Relaxed structures: SrHfO3

In SrHfO3, one Sr atom in 8 was replaced by Rb, Zr or In. All runs used one cell of 40 atoms, in which the atoms and the lattice relaxed.

Rb substituting for Sr in SrHfO3 (I4/mcm), 1 in 8, spin-polarized, relaxed in r2SCAN:
{"group": "I-4m2", "cell": {"a": 8.168, "c": 16.569}, "sites": [["Hf", "16j", 0.249, 0.2491, 0.8751], ["O", "8g", 0.2382, 0.2382, 0], ["O", "8h", 0.2392, 0.2608, 0.25], ["O", "8i", 0, 0.1989, 0.8709], ["O", "8i", 0, 0.2053, 0.3787], ["O", "8i", 0, 0.2844, 0.6156], ["O", "8i", 0, 0.301, 0.123], ["Rb", "2d", 0, 0.5, 0.75], ["Sr", "2a", 0, 0, 0], ["Sr", "2b", 0, 0, 0.5], ["Sr", "2c", 0, 0.5, 0.25], ["Sr", "4e", 0, 0, 0.2523], ["Sr", "4f", 0, 0.5, 0.002]]}

Rb substituting for Sr in SrHfO3 (I4/mcm), 1 in 8, spin-polarized, relaxed in PBEsol:
{"group": "I-4m2", "cell": {"a": 8.124, "c": 16.523}, "sites": [["Hf", "16j", 0.2489, 0.2489, 0.1249], ["O", "8g", 0.2364, 0.2364, 0], ["O", "8h", 0.2386, 0.2614, 0.25], ["O", "8i", 0, 0.195, 0.8701], ["O", "8i", 0, 0.2011, 0.379], ["O", "8i", 0, 0.2881, 0.6149], ["O", "8i", 0, 0.3055, 0.1229], ["Rb", "2d", 0, 0.5, 0.75], ["Sr", "2a", 0, 0, 0], ["Sr", "2b", 0, 0, 0.5], ["Sr", "2c", 0, 0.5, 0.25], ["Sr", "4e", 0, 0, 0.2526], ["Sr", "4f", 0, 0.5, 0.0021]]}

Rb substituting for Sr in SrHfO3 (I4/mcm), 1 in 8, spin-polarized, relaxed in r2SCAN+rVV10:
{"group": "I-4m2", "cell": {"a": 8.139, "c": 16.537}, "sites": [["Hf", "16j", 0.2489, 0.249, 0.8751], ["O", "8g", 0.2377, 0.2377, 0], ["O", "8h", 0.239, 0.261, 0.25], ["O", "8i", 0, 0.1973, 0.8707], ["O", "8i", 0, 0.2038, 0.3789], ["O", "8i", 0, 0.2858, 0.6155], ["O", "8i", 0, 0.3027, 0.1231], ["Rb", "2d", 0, 0.5, 0.75], ["Sr", "2a", 0, 0, 0], ["Sr", "2b", 0, 0, 0.5], ["Sr", "2c", 0, 0.5, 0.25], ["Sr", "4e", 0, 0, 0.2526], ["Sr", "4f", 0, 0.5, 0.0019]]}

Zr substituting for Sr in SrHfO3 (I4/mcm), 1 in 8, spin-polarized, relaxed in r2SCAN:
{"group": "I-4m2", "cell": {"a": 8.092, "c": 16.523}, "sites": [["Hf", "16j", 0.2483, 0.25, 0.3741], ["O", "8g", 0.2359, 0.2359, 0.5], ["O", "8h", 0.2309, 0.2691, 0.25], ["O", "8i", 0, 0.1876, 0.3745], ["O", "8i", 0, 0.1956, 0.8804], ["O", "8i", 0, 0.3032, 0.1183], ["O", "8i", 0, 0.3197, 0.6402], ["Sr", "2a", 0, 0, 0], ["Sr", "2b", 0, 0, 0.5], ["Sr", "2c", 0, 0.5, 0.25], ["Sr", "4e", 0, 0, 0.2495], ["Sr", "4f", 0, 0.5, 0.5034], ["Zr", "2d", 0, 0.5, 0.75]]}

Zr substituting for Sr in SrHfO3 (I4/mcm), 1 in 8, spin-polarized, relaxed in PBEsol:
{"group": "I-4m2", "cell": {"a": 8.049, "c": 16.466}, "sites": [["Hf", "16j", 0.2481, 0.2501, 0.374], ["O", "8g", 0.2337, 0.2337, 0.5], ["O", "8h", 0.2298, 0.2702, 0.25], ["O", "8i", 0, 0.1842, 0.3741], ["O", "8i", 0, 0.1941, 0.8814], ["O", "8i", 0, 0.3055, 0.1177], ["O", "8i", 0, 0.3237, 0.6447], ["Sr", "2a", 0, 0, 0], ["Sr", "2b", 0, 0, 0.5], ["Sr", "2c", 0, 0.5, 0.25], ["Sr", "4e", 0, 0, 0.2495], ["Sr", "4f", 0, 0.5, 0.5034], ["Zr", "2d", 0, 0.5, 0.75]]}

Zr substituting for Sr in SrHfO3 (I4/mcm), 1 in 8, spin-polarized, relaxed in r2SCAN+rVV10:
{"group": "I-4m2", "cell": {"a": 8.065, "c": 16.494}, "sites": [["Hf", "16j", 0.2482, 0.2499, 0.3741], ["O", "8g", 0.2357, 0.2357, 0.5], ["O", "8h", 0.2307, 0.2693, 0.25], ["O", "8i", 0, 0.1865, 0.3745], ["O", "8i", 0, 0.1948, 0.8805], ["O", "8i", 0, 0.3041, 0.1182], ["O", "8i", 0, 0.3207, 0.6402], ["Sr", "2a", 0, 0, 0], ["Sr", "2b", 0, 0, 0.5], ["Sr", "2c", 0, 0.5, 0.25], ["Sr", "4e", 0, 0, 0.2492], ["Sr", "4f", 0, 0.5, 0.5036], ["Zr", "2d", 0, 0.5, 0.75]]}

In substituting for Sr in SrHfO3 (I4/mcm), 1 in 8, spin-polarized, relaxed in r2SCAN:
{"group": "I-4m2", "cell": {"a": 8.121, "c": 16.52}, "sites": [["Hf", "16j", 0.2486, 0.2514, 0.1257], ["In", "2d", 0, 0.5, 0.75], ["O", "8g", 0.2421, 0.2421, 0.5], ["O", "8h", 0.2333, 0.2667, 0.25], ["O", "8i", 0, 0.1921, 0.3757], ["O", "8i", 0, 0.1955, 0.8768], ["O", "8i", 0, 0.3043, 0.1194], ["O", "8i", 0, 0.3078, 0.6346], ["Sr", "2a", 0, 0, 0], ["Sr", "2b", 0, 0, 0.5], ["Sr", "2c", 0, 0.5, 0.25], ["Sr", "4e", 0, 0, 0.2515], ["Sr", "4f", 0, 0.5, 0.5028]]}

In substituting for Sr in SrHfO3 (I4/mcm), 1 in 8, spin-polarized, relaxed in PBEsol:
{"group": "I-4m2", "cell": {"a": 8.085, "c": 16.472}, "sites": [["Hf", "16j", 0.2484, 0.2515, 0.1257], ["In", "2d", 0, 0.5, 0.75], ["O", "8g", 0.242, 0.242, 0.5], ["O", "8h", 0.2321, 0.2679, 0.25], ["O", "8i", 0, 0.1893, 0.3758], ["O", "8i", 0, 0.193, 0.8767], ["O", "8i", 0, 0.3073, 0.119], ["O", "8i", 0, 0.3097, 0.6345], ["Sr", "2a", 0, 0, 0], ["Sr", "2b", 0, 0, 0.5], ["Sr", "2c", 0, 0.5, 0.25], ["Sr", "4e", 0, 0, 0.2517], ["Sr", "4f", 0, 0.5, 0.5028]]}

In substituting for Sr in SrHfO3 (I4/mcm), 1 in 8, spin-polarized, relaxed in r2SCAN+rVV10:
{"group": "I-4m2", "cell": {"a": 8.093, "c": 16.491}, "sites": [["Hf", "16j", 0.2486, 0.2513, 0.3743], ["In", "2d", 0, 0.5, 0.75], ["O", "8g", 0.242, 0.242, 0.5], ["O", "8h", 0.2331, 0.2669, 0.25], ["O", "8i", 0, 0.1909, 0.3757], ["O", "8i", 0, 0.1947, 0.8768], ["O", "8i", 0, 0.3054, 0.1193], ["O", "8i", 0, 0.3089, 0.6347], ["Sr", "2a", 0, 0, 0], ["Sr", "2b", 0, 0, 0.5], ["Sr", "2c", 0, 0.5, 0.25], ["Sr", "4e", 0, 0, 0.2513], ["Sr", "4f", 0, 0.5, 0.5029]]}
